Relaxed structures: HfZrMoRh

In HfZrMoRh, every Rh atom was replaced by Pd, Pt or Au. Each began in the structure of HfZrMoRh, and the atoms and the lattice relaxed within its symmetry.

HfZrMoRh (P4mm), relaxed in optB86b-vdW (VASP):
{"group": "P4mm", "cell": {"a": 3.283, "c": 6.556}, "sites": [["Hf", "1a", 0, 0, 0.9998], ["Mo", "1b", 0.5, 0.5, 0.2485], ["Rh", "1b", 0.5, 0.5, 0.7532], ["Zr", "1a", 0, 0, 0.4983]]}

HfZrMoRh (P4mm), relaxed in vdW-DF3-opt1 (Quantum ESPRESSO):
{"group": "P4mm", "cell": {"a": 3.271, "c": 6.532}, "sites": [["Hf", "1a", 0, 0, 0.9998], ["Mo", "1b", 0.5, 0.5, 0.2485], ["Rh", "1b", 0.5, 0.5, 0.7532], ["Zr", "1a", 0, 0, 0.4982]]}

HfZrMoRh (P4mm), relaxed in TPSS (VASP):
{"group": "P4mm", "cell": {"a": 3.285, "c": 6.57}, "sites": [["Hf", "1a", 0, 0, 0], ["Mo", "1b", 0.5, 0.5, 0.2482], ["Rh", "1b", 0.5, 0.5, 0.7532], ["Zr", "1a", 0, 0, 0.4983]]}

HfZrMoPd (P4mm), relaxed in PBEsol (our DFT code):
{"group": "P4mm", "cell": {"a": 3.31, "c": 6.504}, "sites": [["Hf", "1a", 0, 0, 0.0077], ["Mo", "1b", 0.5, 0.5, 0.2484], ["Pd", "1b", 0.5, 0.5, 0.753], ["Zr", "1a", 0, 0, 0.4905]]}

HfZrMoPd (P4mm), relaxed in TPSS (VASP):
{"group": "P4mm", "cell": {"a": 3.33, "c": 6.547}, "sites": [["Hf", "1a", 0, 0, 0.0078], ["Mo", "1b", 0.5, 0.5, 0.2476], ["Pd", "1b", 0.5, 0.5, 0.7538], ["Zr", "1a", 0, 0, 0.4905]]}

HfZrMoPd (P4mm), relaxed in HSE06 (our DFT code):
{"group": "P4mm", "cell": {"a": 3.334, "c": 6.594}, "sites": [["Hf", "1a", 0, 0, 0.0113], ["Mo", "1b", 0.5, 0.5, 0.2489], ["Pd", "1b", 0.5, 0.5, 0.7525], ["Zr", "1a", 0, 0, 0.4871]]}

HfZrMoPt (P4mm), relaxed in PBEsol (our DFT code):
{"group": "P4mm", "cell": {"a": 3.326, "c": 6.434}, "sites": [["Hf", "1a", 0, 0, 0.0045], ["Mo", "1b", 0.5, 0.5, 0.2486], ["Pt", "1b", 0.5, 0.5, 0.7527], ["Zr", "1a", 0, 0, 0.4939]]}

HfZrMoPt (P4mm), relaxed in TPSS (VASP):
{"group": "P4mm", "cell": {"a": 3.345, "c": 6.48}, "sites": [["Hf", "1a", 0, 0, 0.0046], ["Mo", "1b", 0.5, 0.5, 0.2479], ["Pt", "1b", 0.5, 0.5, 0.7535], ["Zr", "1a", 0, 0, 0.4936]]}

HfZrMoPt (P4mm), relaxed in HSE06 (our DFT code):
{"group": "P4mm", "cell": {"a": 3.339, "c": 6.536}, "sites": [["Hf", "1a", 0, 0, 0.0076], ["Mo", "1b", 0.5, 0.5, 0.2492], ["Pt", "1b", 0.5, 0.5, 0.7522], ["Zr", "1a", 0, 0, 0.4907]]}

HfZrMoAu (P4mm), relaxed in PBEsol (our DFT code):
{"group": "P4mm", "cell": {"a": 3.373, "c": 6.491}, "sites": [["Au", "1b", 0.5, 0.5, 0.753], ["Hf", "1a", 0, 0, 0.0139], ["Mo", "1b", 0.5, 0.5, 0.2479], ["Zr", "1a", 0, 0, 0.4849]]}

HfZrMoAu (P4mm), relaxed in optB86b-vdW (VASP):
{"group": "P4mm", "cell": {"a": 3.388, "c": 6.539}, "sites": [["Au", "1b", 0.5, 0.5, 0.7536], ["Hf", "1a", 0, 0, 0.0144], ["Mo", "1b", 0.5, 0.5, 0.2474], ["Zr", "1a", 0, 0, 0.4843]]}

HfZrMoAu (P4mm), relaxed in vdW-DF3-opt1 (Quantum ESPRESSO):
{"group": "P4mm", "cell": {"a": 3.375, "c": 6.512}, "sites": [["Au", "1b", 0.5, 0.5, 0.7537], ["Hf", "1a", 0, 0, 0.0145], ["Mo", "1b", 0.5, 0.5, 0.2474], ["Zr", "1a", 0, 0, 0.4842]]}

HfZrMoAu (P4mm), relaxed in TPSS (VASP):
{"group": "P4mm", "cell": {"a": 3.393, "c": 6.541}, "sites": [["Au", "1b", 0.5, 0.5, 0.7538], ["Hf", "1a", 0, 0, 0.0142], ["Mo", "1b", 0.5, 0.5, 0.2472], ["Zr", "1a", 0, 0, 0.4845]]}

HfZrMoAu (P4mm), relaxed in HSE06 (our DFT code):
{"group": "P4mm", "cell": {"a": 3.392, "c": 6.597}, "sites": [["Au", "1b", 0.5, 0.5, 0.7524], ["Hf", "1a", 0, 0, 0.017], ["Mo", "1b", 0.5, 0.5, 0.2486], ["Zr", "1a", 0, 0, 0.4817]]}

HfZrMoAu (P4mm), held on the lattice of HfZrMoRh, relaxed in r2SCAN (our DFT code):
{"group": "P4mm", "cell": {"a": 3.291, "c": 6.589}, "sites": [["Au", "1b", 0.5, 0.5, 0.7536], ["Hf", "1a", 0, 0, 0.0147], ["Mo", "1b", 0.5, 0.5, 0.2476], ["Zr", "1a", 0, 0, 0.4839]]}

HfZrMoAu (P4mm), held on the lattice of HfZrMoRh, relaxed in PBEsol (our DFT code):
{"group": "P4mm", "cell": {"a": 3.266, "c": 6.524}, "sites": [["Au", "1b", 0.5, 0.5, 0.7529], ["Hf", "1a", 0, 0, 0.0143], ["Mo", "1b", 0.5, 0.5, 0.248], ["Zr", "1a", 0, 0, 0.4844]]}

HfZrMoAu (P4mm), held on the lattice of HfZrMoRh, relaxed in TPSS (VASP):
{"group": "P4mm", "cell": {"a": 3.285, "c": 6.57}, "sites": [["Au", "1b", 0.5, 0.5, 0.7537], ["Hf", "1a", 0, 0, 0.0144], ["Mo", "1b", 0.5, 0.5, 0.2473], ["Zr", "1a", 0, 0, 0.4843]]}

HfZrMoAu (P4mm), held on the lattice of HfZrMoRh, relaxed in HSE06 (our DFT code):
{"group": "P4mm", "cell": {"a": 3.281, "c": 6.594}, "sites": [["Au", "1b", 0.5, 0.5, 0.7523], ["Hf", "1a", 0, 0, 0.0167], ["Mo", "1b", 0.5, 0.5, 0.2488], ["Zr", "1a", 0, 0, 0.482]]}
